Computed properties of FeCo4Pd (P2/m)

FeCo4Pd was derived from MnCo4Pd (P2/m; itself made from Co2Pd by substitution) by replacing Mn by Fe.

r2SCAN: meta-GGA DFT (our DFT code), gave the structure
PBEsol: plane-wave DFT (our DFT code), relaxed for itself
PBEsol+SOC: plane-wave DFT (VASP), at the r2SCAN geometry

Computing times, on virtual CPUs of a shared AMD EPYC server
Method | k-points | One run
r2SCAN (our DFT code) | 9×15×6 | 93 s on 2 CPUs
PBEsol (our DFT code) | 9×15×6 | 98 s on 1 CPU
PBEsol+SOC (VASP) | 9×15×6 | not given
PBEsol+DMFT (w2dynamics) | 14×8×6 | not given
One run is the wall time to compute the 6-atom cell from scratch, at fixed geometry with those k-points, plus any analysis of its bands, orbitals and charges, which differs between methods. DMFT's k-points and times are for primitive cells, which can have fewer atoms, and one run covers its bands and all the iterations of its loop.

r2SCAN tends to overstate a metal's moments. Bulk FeCo4Pd was computed with parallel spins. At its relaxed geometry under PBEsol, the lower of two antiparallel starts ends about 60 meV per magnetic atom higher, and no other order was tried.

The crystal is monoclinic (P2/m). Its primitive cell in POSCAR format:
FeCo4Pd
1.0
4.417 0 -0.023
0 2.5747 0
-0.0313 0 6.2266
Fe Co Pd
1 4 1
Direct
0 0 0
0.3301 0 0.6541
0.1658 0.5 0.3407
0.8342 0.5 0.6593
0.6699 0 0.3459
0.5 0.5 0

Property | Method and value
Formation energy (eV/atom) | r2SCAN gives 0.010, PBEsol gives 0.063
Spin moment per atom (μB) | r2SCAN gives 1.80, PBEsol gives 1.62, PBEsol+SOC gives 1.63
Volume per atom (Å³) | r2SCAN gives 11.80, PBEsol gives 11.40
Bulk modulus (GPa) | PBEsol gives 223

It has no band gap in r2SCAN, and the states at the Fermi level are mainly Co d. The machine-learned potential PET-OMat-S disagrees on the bulk modulus, giving 120 GPa. The hybrid HSEsol in our DFT code has no result, as it relaxes the crystal to another structure. The hybrid HSE06 in our DFT code has no result, as it relaxes the crystal to another structure. Dynamical mean-field theory (PBEsol+DMFT in w2dynamics; U = 7.3 eV and J = 0.88 eV on Co d; U = 6.6 eV and J = 0.82 eV on Fe d; U = 5.1 eV and J = 0.7 eV on Pd d) describes the paramagnet at 600 K. Such results depend on U and J. The paramagnet is a metal whose carriers scatter off the localised d electrons of Fe, so no mass enhancement is given. It has unscreened d moments of up to 2.5 μB.

At 0 K, r2SCAN finds no imaginary vibration at the zone centre.